Computed properties of TiNbGaC (P-6m2)

The starting structure is a calculated one from the Open Quantum Materials Database.

How was it computed?
Our DFT code relaxed the cell in r2SCAN, with our DFT code's soft PAW datasets, plane waves to 500 eV, Gaussian smearing of 0.1 eV. A copy was also relaxed with PBEsol (our DFT code).

Computing times, on virtual CPUs of a shared AMD EPYC server
Method | k-points | One run
r2SCAN (our DFT code) | 14×14×3 | 50 s on 1 CPU
PBEsol (our DFT code) | 14×14×3 | 26 s on 1 CPU
rMS-RPBEl (VASP) | 14×14×3 | not given
MS2 (GPAW) | 14×14×3 | not given
HSE06 (our DFT code) | 11×11×3 | 68 s on 6 CPUs
One run is the wall time to compute the 8-atom cell from scratch, at fixed geometry with those k-points, plus any analysis of its bands, orbitals and charges, which differs between methods.

The formation energy's elemental references include diamond-cubic C. The resistivity is only the part that phonons cause in a perfect, ordered crystal, by the Boltzmann equation with harmonic phonons and no thermal expansion. In tests, half of 74 compounds measured 1.1 to 2 times r2SCAN's value, or 1.2 to 2.1 times PBEsol's, in part from their defects. A quarter measured more, carbides often several times as much, and a few about a third less than was computed. The mean over directions is the inverse of the mean conductivity, and is near a polycrystal's value.

Where are the atoms?
The crystal is hexagonal (P-6m2). Its primitive cell in fractional coordinates:
a, b, c = 3.084, 3.084, 13.541 Å; α, β, γ = 90°, 90°, 120°
C 0.6667 0.3333 0.2574
C 0.6667 0.3333 0.7426
Ti 0 0 0.3402
Ti 0 0 0.6598
Ga 0 0 0
Ga 0.3333 0.6667 0.5
Nb 0.3333 0.6667 0.1625
Nb 0.3333 0.6667 0.8375

What does the calculation predict?
Property | Method and value
Formation energy (eV/atom) | r2SCAN gives −0.794, PBEsol gives −0.758
Volume per atom (Å³) | r2SCAN gives 13.94, PBEsol gives 13.68
Resistivity from phonons at 300 K (mean over directions), in μΩ cm | r2SCAN gives 31.1, PBEsol gives 28.6
Bulk modulus (GPa) | PBEsol gives 175

It has no band gap in r2SCAN, and the states at the Fermi level are mainly Ti d and Nb d. It has none in HSE06 either.

What is known of its stability?
At 0 K, r2SCAN finds no imaginary vibration in a supercell of 400 atoms.